Hexagonal GdPt2Al3 from first principles

The starting structure is that of CaPd2Al3 (P6/mmm), with Ca replaced by Gd, and Pd replaced by Pt.

VASP relaxed the atoms and the lattice in PBE+U, with PBE PAW potentials (Al, Gd, Pt), a 520 eV cutoff, Gaussian smearing of 0.1 eV, U = 6 eV on Gd f and 3×3×6 k-points along the computed cell's own vectors. The spins are collinear and spin–orbit coupling is left out, so no moment has an orbital part. An atom's moment is the part within a sphere round it, so the atoms' moments needn't add up to the cell's. In a test, a search of spin orders like the one below ended with antiparallel spins for three in four known antiferromagnets, and with parallel ones for seven in eight ferromagnets.

Computing times, on virtual CPUs of a shared server
Method | k-points | Work | Runs | Total CPU time
PBE+U (VASP) | 3×3×6 | 1 cell of 18 atoms, relaxed | 7 | 3.2 h
A total includes any relaxation, mostly from another method's geometry, and further runs for band edges, spin states, other properties or references, whose cells and meshes can differ.

The PBE+U formation energy is against the pure elements, each relaxed by the same method, and has no fitted corrections. In a test on known compounds, such values lay typically 0.05 eV per atom from measured enthalpies, and over 0.18 in one case of ten. It doesn't show whether the crystal is stable against other compounds.

The crystal is hexagonal (P6/mmm). Its 18-atom cell in JSON:
{"lattice_angstrom": [[9.4382, 0.0, 0.0], [-4.7191, 8.1737, 0.0], [0.0, 0.0, 4.2229]], "species": ["Al", "Al", "Al", "Al", "Al", "Al", "Al", "Al", "Al", "Gd", "Gd", "Gd", "Pt", "Pt", "Pt", "Pt", "Pt", "Pt"], "fractional": [[0.2996, 0.0, 0.5], [0.2996, 0.2996, 0.5], [0.0, 0.2996, 0.5], [0.7004, 0.0, 0.5], [0.7004, 0.7004, 0.5], [0.0, 0.7004, 0.5], [0.5, 0.0, 0.0], [0.5, 0.5, 0.0], [0.0, 0.5, 0.0], [0.3333, 0.6667, 0.5], [0.6667, 0.3333, 0.5], [0.0, 0.0, 0.0], [0.1858, 0.3716, 0.0], [0.8142, 0.1858, 0.0], [0.6284, 0.8142, 0.0], [0.8142, 0.6284, 0.0], [0.1858, 0.8142, 0.0], [0.3716, 0.1858, 0.0]]}

Spin moments in μB, in the same order of atoms:
PBE+U: 0.00 0.00 0.00 0.00 0.00 0.00 0.00 0.00 0.00 6.92 −6.92 6.92 0.00 −0.01 0.00 −0.01 0.00 −0.01

Property | Method and value
Net spin moment of the 18-atom cell | PBE+U gives 7.20 μB
Formation energy | PBE+U gives −1.007 eV/atom
Volume | PBE+U gives 18.10 Å³ per atom

In PBE+U the state given has antiparallel spins that don't cancel, and no gap or one of under 0.1 eV. Its spins started with sizes of 7 μB on Gd. The crystal was first relaxed from a start with parallel spins, and two other patterns of signs were then tried at that geometry. The lower lay 4 meV per atom of Gd below the first state, so it was relaxed in its turn and is the one given. The first had parallel spins, with a net moment of 21.42 μB for this cell. So small a difference leaves the true order open. The relaxation kept the symmetry of the atoms and their starting spins. Any distortions of under 0.02 Å were then averaged out.